Ba2AlGa3Se8 (Pm)

Ba2AlGa3Se8 was derived from BaGa2Se4 (Cccm) by replacing 25% of the Ga by Al in an ordered pattern.

Method
The geometry is from r2SCAN (VASP, 520 eV cutoff) under symmetry constraints. Single-point runs followed with the hybrid HSE06 (VASP). Values from PBEsol (GPAW) follow a separate relaxation.

Computing times, on virtual CPUs of a shared Intel Xeon server
Method | k-points | One run
r2SCAN (VASP) | 4×4×2 | not given
PBEsol (GPAW) | 4×4×2 | 4.4 min on 2 CPUs
HSE06 (VASP) | 3×3×1 | not given
One run is the wall time to compute the 14-atom cell from scratch, at fixed geometry with those k-points, plus any analysis of its bands, orbitals and charges, which differs between methods.

Structure
The crystal is monoclinic (Pm). Its primitive cell in extended XYZ format, in Å:
14
Lattice="0 3.1403 -5.7107 0 3.1353 5.7079 11.4739 0 0" pbc="T T T"
Al 0 3.139 -2.763
Ga 0 3.127 2.774
Ga 5.737 3.144 2.759
Ga 5.737 3.137 -2.774
Se 1.839 4.687 -2.844
Se 9.635 4.687 -2.844
Se 3.888 4.709 2.845
Se 7.586 4.709 2.845
Se 0 1.511 -1.015
Se 0 4.787 1.033
Se 5.737 1.499 1.005
Se 5.737 4.783 -1.02
Ba 2.868 3.14 5.699
Ba 8.606 3.14 5.699

Ba has 8 Se at 3.39 to 3.42 Å; Al has 4 Se at 2.39 to 2.42 Å; Ga has 4 Se at 2.40 to 2.45 Å.

Properties
Property | r2SCAN | HSE06 | PBEsol
Band gap (eV) | 2.48 | 3.07 | 1.96
Formation energy (eV/atom) | −1.345 | n/a | −1.130
Volume per atom (Å³) | 29.36 | n/a | 28.27
Bulk modulus (GPa) | 30 | n/a | 30
Harmonic-mean electron mass (m_e) | 0.432 | n/a | 0.390
Harmonic-mean hole mass (m_e) | 0.83 | n/a | 0.78

In r2SCAN the gap is indirect; the valence edge is mainly Se p; the conduction edge is mainly Ga s and Se p.

Stability
At 0 K, PBEsol finds no imaginary vibration at the zone centre.